Relaxed structures: Fe3Ni20B6

One point defect at a time was put into Fe3Ni20B6: B-on-Ni antisite (12-fold site); O interstitial. The perfect cell has 29 atoms. Its lattice was held, and the atoms relaxed.

Fe3Ni20B6 (Fm-3m), spin-polarized, relaxed in PBEsol:
{"group": "Fm-3m", "cell": {"a": 10.334}, "sites": [["B", "24e", 0, 0, 0.2722], ["Fe", "4a", 0, 0, 0], ["Fe", "8c", 0.25, 0.25, 0.25], ["Ni", "32f", 0.1183, 0.1183, 0.3817], ["Ni", "48h", 0, 0.1694, 0.1694]]}

A neutral B-on-Ni antisite (12-fold site) in Fe3Ni20B6 (Fm-3m), 29-atom cell, spin-polarized, relaxed in PBEsol:
{"group": "Imm2", "cell": {"a": 7.307, "b": 10.334, "c": 7.307}, "sites": [["B", "2a", 0, 0, 0.6701], ["B", "4c", 0.2282, 0.5, 0.2231], ["B", "4c", 0.2331, 0.5, 0.7716], ["B", "4d", 0, 0.2689, 0.9985], ["Fe", "2a", 0, 0, 0.0114], ["Fe", "4d", 0, 0.2518, 0.499], ["Ni", "2a", 0, 0, 0.3743], ["Ni", "4c", 0.1612, 0.5, 0.4997], ["Ni", "4d", 0, 0.3813, 0.2346], ["Ni", "4d", 0, 0.3821, 0.7639], ["Ni", "8e", 0.1628, 0.1623, 0.8206], ["Ni", "8e", 0.1703, 0.17, 0.171], ["Ni", "8e", 0.2346, 0.3808, 0.9993]]}

A neutral O interstitial in Fe3Ni20B6 (Fm-3m), 29-atom cell, spin-polarized, relaxed in PBEsol:
{"group": "Fm-3m", "cell": {"a": 10.334}, "sites": [["B", "24e", 0, 0, 0.266], ["Fe", "4a", 0, 0, 0], ["Fe", "8c", 0.25, 0.25, 0.25], ["Ni", "32f", 0.1216, 0.1216, 0.3784], ["Ni", "48h", 0, 0.1695, 0.1695], ["O", "4b", 0, 0, 0.5]]}
